Relaxed structures: Cs2AgVS4

In Cs2AgVS4, one V atom in 4 was replaced by Ti, Sn or W. All runs used one cell of 32 atoms, in which the atoms and the lattice relaxed.

Ti substituting for V in Cs2AgVS4 (Fddd), 1 in 4, spin-polarized, relaxed in PBEsol:
32
Lattice="-2.884 -6.941 0.0006 -8.6274 6.931 0.0019 2.8806 0.0025 -12.0806" pbc="T T T"
V -0.006 -6.927 -12.072
Ag -5.755 -0.005 -12.064
S -1.21 -5.649 -10.803
S -1.679 -1.295 -10.817
S -4.055 1.282 -10.813
S -4.563 5.65 -10.801
Cs -4.316 -3.478 -10.386
Cs -7.197 3.471 -10.331
Cs -8.633 -0.005 -7.751
Cs -2.872 -0.007 -7.777
S -3.112 -4.731 -7.331
S -5.52 -2.22 -7.334
S 0.174 -2.111 -7.327
S -5.925 2.112 -7.334
V -4.316 -3.475 -6.052
Ag -1.474 -3.427 -6.042
Ag -4.275 3.421 -6.043
Ti -7.188 3.463 -6.029
S -3.156 -2.173 -4.774
S -2.594 2.167 -4.773
S -8.493 2.162 -4.721
S -5.882 4.758 -4.717
Cs -5.861 -0.027 -4.319
Cs 0.116 0.023 -4.311
Cs -4.314 -3.468 -1.718
Cs -7.201 3.459 -1.716
S -6.959 -1.313 -1.254
S -1.18 -1.266 -1.287
S -4.574 1.263 -1.296
S -10.318 1.302 -1.238
V -5.757 -0.015 -0.005
Ag -2.88 -0.001 -0.012

Sn substituting for V in Cs2AgVS4 (Fddd), 1 in 4, spin-polarized, relaxed in PBEsol:
32
Lattice="-2.9409 -6.9145 0.0002 -8.7847 6.8986 -0.0008 2.9308 0.0046 -12.0382" pbc="T T T"
V -0.013 -6.901 -12.026
Ag -5.865 -0.008 -12.025
S -1.231 -5.63 -10.763
S -1.722 -1.289 -10.782
S -4.13 1.27 -10.774
S -4.651 5.631 -10.762
Cs -4.402 -3.465 -10.362
Cs -7.333 3.455 -10.33
Cs -8.793 -0.01 -7.697
Cs -2.927 -0.008 -7.734
S 0.066 -2.055 -7.377
S -5.928 2.056 -7.387
S -3.202 -4.718 -7.324
S -5.598 -2.206 -7.325
V -4.401 -3.462 -6.035
Ag -1.617 -3.393 -6.032
Sn -7.322 3.447 -6.011
Ag -4.244 3.384 -6.035
S -2.597 2.134 -4.751
S -3.265 -2.146 -4.747
S -8.777 2.131 -4.631
S -5.866 4.755 -4.626
Cs -5.97 0.01 -4.322
Cs 0.114 -0.015 -4.311
Cs -4.404 -3.462 -1.71
Cs -7.33 3.442 -1.68
S -7.079 -1.298 -1.257
S -1.198 -1.263 -1.271
S -4.66 1.258 -1.283
S -10.519 1.28 -1.24
V -5.863 -0.016 -0.005
Ag -2.933 -0.003 -0.005

W substituting for V in Cs2AgVS4 (Fddd), 1 in 4, spin-polarized, relaxed in PBEsol:
32
Lattice="-2.873 -6.9859 0.0011 -8.6201 6.9864 -0.0011 2.8733 0.0018 -12.0186" pbc="T T T"
V -2.873 0.01 -12.006
Ag 0.001 -0.001 -12.007
S -4.554 5.689 -10.756
S -1.177 -5.691 -10.749
S -1.685 -1.289 -10.731
S -4.074 1.298 -10.733
Cs -7.187 3.495 -10.433
Cs -4.307 -3.488 -10.308
Cs -8.615 -0.005 -7.787
Cs -2.878 0.003 -7.72
S -3.135 -4.818 -7.268
S -5.486 -2.165 -7.266
S 0.183 -2.195 -7.34
S -5.933 2.197 -7.343
V -4.311 -3.493 -5.993
Ag -1.451 -3.532 -6.008
W -7.184 3.494 -6.024
Ag -4.297 3.533 -6.011
S -3.092 -2.218 -4.711
S -8.393 2.146 -4.714
S -2.659 2.215 -4.716
S -5.974 4.843 -4.717
Cs -5.629 0 -4.256
Cs -0.114 0.003 -4.275
Cs -4.325 -3.499 -1.673
Cs -7.167 3.5 -1.622
S -6.925 -1.277 -1.283
S -1.2 -1.307 -1.272
S -10.306 1.279 -1.303
S -4.552 1.313 -1.247
Ag -8.619 0.004 -0.011
V 0.001 -0.006 -0.013
